Crystal record: WTiTe4 (P-6m2)

This crystal was modelled from WMoTe4 (P-6m2; itself made from MoTe2 by substitution) by replacing Mo by Ti.

We optimised the atoms and lattice with plane-wave rev-vdW-DF2 in VASP, keeping the symmetry.

Computing times, on virtual CPUs of a shared server
Method | k-points | One run
rev-vdW-DF2 (VASP) | 12×12×3 | 3.1 min on 1 CPU
One run is the wall time to compute the 6-atom cell from scratch, at fixed geometry with those k-points, plus any analysis of its bands, orbitals and charges, which differs between methods.

The density of states is a broadened average over interpolated bands, and can be 20% or more from the value at the Fermi level itself.

data_WTiTe4
_symmetry_space_group_name_H-M 'P-6m2'
_symmetry_Int_Tables_number 187
_cell_length_a 3.619
_cell_length_b 3.619
_cell_length_c 13.852
_cell_angle_alpha 90
_cell_angle_beta 90
_cell_angle_gamma 120
loop_
_atom_site_label
_atom_site_fract_x
_atom_site_fract_y
_atom_site_fract_z
Ti1 0.6667 0.3333 0
Te1 0.6667 0.3333 0.3708
Te2 0 0 0.1309
W1 0 0 0.5

Formation energy (eV/atom): rev-vdW-DF2 gives −0.316
Volume per atom (Å³): rev-vdW-DF2 gives 26.18
Density of states at E_F (states/eV per atom): rev-vdW-DF2 gives 0.35

It has no band gap in rev-vdW-DF2, and the states at the Fermi level are mainly Ti d and Te p. Local-orbital optB88-vdW in the program CP2K disagrees on the volume per atom, giving 28.15 Å³.